Ti3CN2 (Immm)

The starting structure is that of TiN (Fm-3m), with 1/3 of the N replaced by C in one ordered arrangement.

How was it computed?
The geometry is from PBEsol (Quantum ESPRESSO, 80 Ry cutoff) under symmetry constraints. Values from the machine-learned potential MACE-MPA-0 follow a separate relaxation.

Computing times, on virtual CPUs of a shared server
Method | k-points | One run
PBEsol (Quantum ESPRESSO) | 12×12×12 | 3.2 min on 8 CPUs
MACE-MPA-0 | n/a | under 1 s on 1 CPU
One run is the wall time to compute the 6-atom cell from scratch, at fixed geometry with those k-points, plus any analysis of its bands, orbitals and charges, which differs between methods.

The density of states is a broadened average over interpolated bands, and can be 20% or more from the value at the Fermi level itself. The formation energy's elemental references include diamond-cubic C.

What does the calculation predict?
Property | PBEsol | MACE-MPA-0
Formation energy (eV/atom) | −1.663 | −1.523
Volume per atom (Å³) | 9.48 | 9.67
Bulk modulus (GPa) | n/a | 285
Density of states at E_F (states/eV per atom) | 0.35 | n/a

It has no band gap in PBEsol, and the states at the Fermi level are mainly Ti d.

What has been measured?
A sample of this composition has been made, with a cell that fits Fm-3m (Kickinger, 2018).

What is known of its stability?
At 0 K, MACE-MPA-0 finds no imaginary vibration in a supercell of 48 atoms.

Where are the atoms?
Orthorhombic, Immm (No. 71), with a = 2.992 Å, b = 4.227 Å, c = 8.997 Å
C 2b (1/2, 0, 0)
N 4j (0, 1/2, 0.166)
Ti 4i (0, 0, 0.165), 2c (0, 0, 1/2)